Monoclinic NiAgCu3 from first principles

The starting structure is that of Cu (Fm-3m), with 1/5 of the Cu replaced by Ag and 1/5 of the Cu replaced by Ni in one ordered arrangement.

How was it computed?
The geometry is from PBEsol (Quantum ESPRESSO, 50 Ry cutoff) under symmetry constraints. Values from the machine-learned potential MACE-MPA-0 follow a separate relaxation.

Computing times, on virtual CPUs of a shared Intel Xeon server
Method | k-points | One run
PBEsol (Quantum ESPRESSO) | 15×15×15 | 5.3 min on 16 CPUs
r2SCAN (VASP) | 15×15×15 | not given
MACE-MPA-0 | n/a | under 1 s on 1 CPU
One run is the wall time to compute the 5-atom cell from scratch, at fixed geometry with those k-points, plus any analysis of its bands, orbitals and charges, which differs between methods.

The properties listed below are for a state with no moment on Ni. The density of states is a broadened average over interpolated bands, and can be 20% or more from the value at the Fermi level itself.

Where are the atoms?
{"space_group": "Cm (No. 8)", "abc_angstrom": [8.661, 2.638, 6.341], "angles": [90, 122.84, 90], "sites": [["Ni", "2a", 0.788, 0, 0.1911], ["Cu", "2a", 0.9957, 0, 0.9841], ["Cu", "2a", 0.2081, 0, 0.8216], ["Cu", "2a", 0.4094, 0, 0.6036], ["Ag", "2a", 0.5988, 0, 0.3997]]}

What is known of its stability?
At 0 K, MACE-MPA-0 finds no imaginary vibration in a supercell of 80 atoms. In PBEsol it is unstable against its elements.

What does the calculation predict?
Method | Formation energy (eV/atom) | Volume per atom (Å³) | Bulk modulus (GPa) | Density of states at E_F (states/eV per atom)
PBEsol | 0.100 | 12.17 | n/a | 0.45
MACE-MPA-0 | 0.100 | 13.00 | 128 | n/a

It has no band gap in PBEsol, and the states at the Fermi level are mainly Ni d and Cu d. The force field EAM has no result, as it relaxes the crystal to another structure.